Relaxed structures: SiSeS

In SiSeS, one Se atom in 16 was replaced by As or Br. All runs used one cell of 48 atoms, in which the atoms and the lattice relaxed.

SiSeS (Pban), relaxed in PBE+D3(BJ):
{"group": "Pban", "origin": 2, "cell": {"a": 5.69, "b": 9.523, "c": 11.364}, "sites": [["S", "8m", 0.0425, 0.1307, 0.6216], ["Se", "8m", 0.0219, 0.1237, 0.1285], ["Si", "2a", 0.25, 0.25, 0], ["Si", "2d", 0.25, 0.25, 0.5], ["Si", "4k", 0.25, 0.25, 0.256]]}

As substituting for Se in SiSeS (Pban), 1 in 16, spin-polarized, relaxed in PBE+D3(BJ):
48
Lattice="-9.7809 5.6041 0.0624 9.6959 5.4633 0.0354 0.0582 -5.6309 -11.4122" pbc="T T T"
S -1.096 -4.44 -11.394
S 6.027 -1.723 -11.336
S 1.132 -1.271 -11.301
S -1.125 1.107 -11.327
S -6.049 1.543 -11.317
S 3.703 1.484 -11.275
S 1.081 4.255 -11.271
Si 0.028 -0.044 -9.943
Si -4.919 2.703 -9.915
Si 4.872 2.669 -9.925
Si -0.071 5.436 -9.896
S 3.711 -1.732 -8.598
S 1.228 1.133 -8.604
S 6.062 1.519 -8.562
S -1.124 -1.149 -8.508
S -8.621 1.124 -8.546
S -3.797 1.511 -8.531
S 3.747 3.84 -8.528
S -1.248 4.274 -8.543
Si 0.081 0.021 -7.176
Si 4.933 2.687 -7.156
Si -4.946 2.681 -7.146
Si -0.058 5.384 -7.11
Se 1.239 -1.296 -5.711
Se -6.195 1.434 -5.678
Se -1.057 1.404 -5.729
Se 3.764 1.374 -5.698
Se -3.706 3.946 -5.704
As 1.207 4.028 -5.657
Se 6.139 3.994 -5.71
Se -1.278 6.71 -5.681
Si 0.079 0.039 -4.251
Si -4.946 2.713 -4.223
Si 4.925 2.709 -4.242
Si -0.055 5.409 -4.225
Se 1.29 1.283 -2.764
Se -6.14 4.048 -2.791
Se 3.658 3.993 -2.824
Se 8.49 4.234 -2.811
Se 1.153 6.747 -2.775
Se -3.712 1.474 -2.747
Se -1.322 4.22 -2.699
Se -3.661 7.054 -2.684
Si 0.005 0.015 -1.351
Si 4.855 2.733 -1.338
Si -4.916 2.794 -1.32
Si -0.072 5.516 -1.3
S -3.762 3.995 0.038

Br substituting for Se in SiSeS (Pban), 1 in 16, spin-polarized, relaxed in PBE+D3(BJ):
48
Lattice="-9.6451 5.6844 0.3364 9.608 5.6155 0.1427 0.1272 -6.1518 -11.7019" pbc="T T T"
S 1.202 -1.631 -11.257
S -1.116 0.694 -11.347
S 3.797 1.155 -11.325
S -5.936 1.222 -11.248
S 1.175 3.963 -11.166
Si 4.959 2.351 -9.974
Si 0.049 -0.414 -9.931
Si -4.812 2.429 -9.873
Si 0.042 5.224 -9.858
S 3.71 -2.036 -8.846
S -8.419 0.828 -8.662
S 1.175 0.828 -8.598
S 3.85 3.588 -8.629
S -1.093 -1.544 -8.517
S 6.077 1.206 -8.541
S -3.687 1.281 -8.45
S -1.163 4.151 -8.444
Si 0.025 -0.294 -7.174
Si 4.957 2.442 -7.184
Si -4.801 2.509 -7.08
Si 0.093 5.264 -7.112
Br 1.463 3.779 -6.108
Se -1.197 1.055 -5.788
Se 1.225 -1.532 -5.673
Se 3.734 1.213 -5.676
Se -3.582 3.843 -5.675
Se 6.153 3.763 -5.739
Se -6.013 1.296 -5.555
Se -0.946 6.554 -5.558
Si 0.015 -0.171 -4.28
Si 4.876 2.591 -4.233
Si -4.801 2.649 -4.139
Si 0.234 5.485 -3.849
Se 1.228 1.17 -2.87
Se 3.625 3.979 -2.886
Se -5.961 4.038 -2.723
Se -3.596 1.429 -2.619
Se 8.375 4.233 -2.644
Se -1.18 4.299 -2.439
Se 1.177 6.994 -2.365
Se -3.627 7.088 -2.302
Si -0.019 -0.044 -1.39
Si 4.772 2.784 -1.303
Si -4.779 2.791 -1.205
Si -0.057 5.655 -0.985
S -1.148 1.219 -0.064
S 5.865 4.022 0.079
S -3.631 4.002 0.153
